Crystal record: BaCu2Si (P63/mmc)

The starting structure is a calculated one from the Alexandria database (agm002241625).

Method
Structure relaxed by r2SCAN in our DFT code. Relaxed separately: PBEsol (our DFT code) and the machine-learned potential MACE-MPA-0.

Computing times, on virtual CPUs of a shared AMD EPYC server
Method | k-points | One run
r2SCAN (our DFT code) | 10×10×3 | 43 s on 1 CPU
r2SCAN (VASP) | 10×10×3 | not given
PBEsol (our DFT code) | 10×10×3 | 34 s on 1 CPU
r2SCAN+SOC (our DFT code) | 10×10×3 | 58 s on 2 CPUs
HSE06 (our DFT code) | 10×10×3 | 47 s on 8 CPUs
HSE12s (our DFT code) | 10×10×3 | 44 s on 8 CPUs
MACE-MPA-0 | n/a | under 1 s on 1 CPU
One run is the wall time to compute the 8-atom cell from scratch, at fixed geometry with those k-points, plus any analysis of its bands, orbitals and charges, which differs between methods.

The density of states is a broadened average over interpolated bands, and can be 20% or more from the value at the Fermi level itself.

Properties
Property | r2SCAN | PBEsol | MACE-MPA-0
Formation energy (eV/atom) | −0.295 | −0.287 | −0.273
Volume per atom (Å³) | 21.23 | 20.60 | 22.16
Bulk modulus (GPa) | n/a | 66 | 51
Density of states at E_F (states/eV per atom) | 0.36 | 0.39 | n/a
Shear modulus (GPa) | n/a | 30 | 27
Highest phonon at Γ (cm⁻¹) | n/a | 329 | 281

It has no band gap in r2SCAN. It has none in HSE06 or HSE12s either.

Stability
At 0 K, PBEsol finds no imaginary vibration at the zone centre.

Structure
The crystal is hexagonal (P63/mmc). Its primitive cell in extended XYZ format, in Å:
8
Lattice="4.169 0 0 -2.0845 3.6105 0 0 0 11.2843" pbc="T T T"
Si 0 0 0
Si 0 0 5.642
Cu 0 2.407 5.956
Cu 2.085 1.203 5.328
Cu 2.085 1.203 0.314
Cu 0 2.407 10.97
Ba 0 2.407 2.821
Ba 2.085 1.203 8.463